Computed properties of Mn2Ni2SeSTe2 (P3m1)

Mn2Ni2SeSTe2 was derived from MnZnSeTe (P3m1; itself made from MnTe by substitution) by replacing Zn by Ni, then making a 1 + 1 superlattice of Se and S (0001) planes.

VASP relaxed the cell in PBE, with PBE PAW potentials (S, Mn_pv, Ni, Se, Te), a 500 eV cutoff, Gaussian smearing of 0.1 eV. A copy was also relaxed with the machine-learned potential SevenNet-l3i5 and AM05 (Quantum ESPRESSO).

Computing times, on virtual CPUs of a shared server
Method | k-points | One run
PBE (VASP) | 11×11×3 | not given
AM05 (Quantum ESPRESSO) | 11×11×3 | 3.8 min on 8 CPUs
revTPSS (VASP) | 11×11×3 | not given
HSE03 (VASP) | 6×6×2 | not given
SevenNet-l3i5 | n/a | under 1 s on 1 CPU
One run is the wall time to compute the 8-atom cell from scratch, at fixed geometry with those k-points, plus any analysis of its bands, orbitals and charges, which differs between methods.

A machine-learned potential finds that this structure, once disturbed, distorts and gains at least 37 meV per atom. The density of states is a broadened average over interpolated bands, and can be 20% or more from the value at the Fermi level itself. The formation energy's elemental references include antiferromagnetic fcc Mn and the S8 molecule. The spins were started parallel, and another order may lie lower.

The crystal is trigonal (P3m1). Its primitive cell in JSON:
{"lattice_angstrom": [[3.8118, 0.0, 0.0], [-1.9059, 3.3011, 0.0], [0.0, 0.0, 11.6208]], "species": ["Mn", "Mn", "Ni", "Ni", "S", "Se", "Te", "Te"], "fractional": [[0.0, 0.0, 0.2666], [0.0, 0.0, 0.7578], [0.0, 0.0, 0.4892], [0.0, 0.0, 0.9948], [0.6667, 0.3333, 0.3792], [0.6667, 0.3333, 0.8811], [0.3333, 0.6667, 0.1189], [0.3333, 0.6667, 0.6123]]}

Property | Method and value
Formation energy (eV/atom) | SevenNet-l3i5 gives −0.174
Spin moment per atom (μB) | AM05 gives 0.81
Volume per atom (Å³) | SevenNet-l3i5 gives 17.86, AM05 gives 16.95
Density of states within 0.4 eV of E_F (states/eV per atom) | AM05 gives 0.65

At 0 K, SevenNet-l3i5 finds it unstable, with imaginary vibration at the zone centre (down to 55i cm⁻¹).